Crystal record: Ti2CrRuN4 (P3m1)

Ti2CrRuN4 was derived from Mo2CrRuN4 (P3m1; itself made from MoN by substitution) by replacing Mo by Ti.

How was it computed?
r2SCAN: meta-GGA DFT (VASP), gave the structure
PBEsol: plane-wave DFT (VASP), relaxed for itself

Computing times, on virtual CPUs of a shared Intel Xeon server
Method | k-points | One run
r2SCAN (VASP) | 15×15×3 | 5.4 min on 1 CPU
PBEsol (VASP) | 15×15×3 | 2.2 min on 1 CPU
rMS-RPBEl (VASP) | 15×15×3 | 6 min on 1 CPU
RPA@r2SCAN (VASP) | n/a | 49 min on 16 CPUs
One run is the wall time to compute the 8-atom cell from scratch, at fixed geometry with those k-points, plus any analysis of its bands, orbitals and charges, which differs between methods. The RPA's time for a cell covers about twenty starts of its program, on the primitive cell and several k-meshes, which count as one run.

The properties listed below are for a state with no moment on Cr. The density of states is a broadened average over interpolated bands, and can be 20% or more from the value at the Fermi level itself.

Where are the atoms?
{"space_group": "P3m1 (No. 156)", "abc_angstrom": [2.854, 2.854, 10.598], "angles": [90, 90, 120], "sites": [["N", "1b", 0.3333, 0.6667, 0.3663], ["N", "1c", 0.6667, 0.3333, 0.6331], ["N", "1c", 0.6667, 0.3333, 0.8811], ["N", "1b", 0.3333, 0.6667, 0.1314], ["Cr", "1a", 0, 0, 0.2483], ["Ti", "1a", 0, 0, 0.7447], ["Ti", "1a", 0, 0, 0.0024], ["Ru", "1a", 0, 0, 0.4927]]}

What is known of its stability?
At 0 K, the machine-learned potential SevenNet-0 finds it unstable against strain. The RPA's numerical error is about 5 meV per atom in a crystal with a clear gap and 15 in one without, or at times three times that, so it doesn't resolve smaller differences. Its formation energies count from magnetic elements whose own energies can be 0.1 to 0.2 eV per atom off. In RPA@r2SCAN (VASP), at the r2SCAN geometry, this crystal's formation energy from the elements is −0.677 eV/atom.

What does the calculation predict?
Property | r2SCAN | PBEsol
Formation energy (eV/atom) | −0.802 | −0.880
Volume per atom (Å³) | 9.35 | 9.08
Density of states at E_F (states/eV per atom) | 0.61 | 0.61

It has no band gap in r2SCAN, and the states at the Fermi level are mainly Cr d, Ti d and Ru d. PBEsol+DMFT in the program w2dynamics has no result, as it moved more charge than its fixed density allows.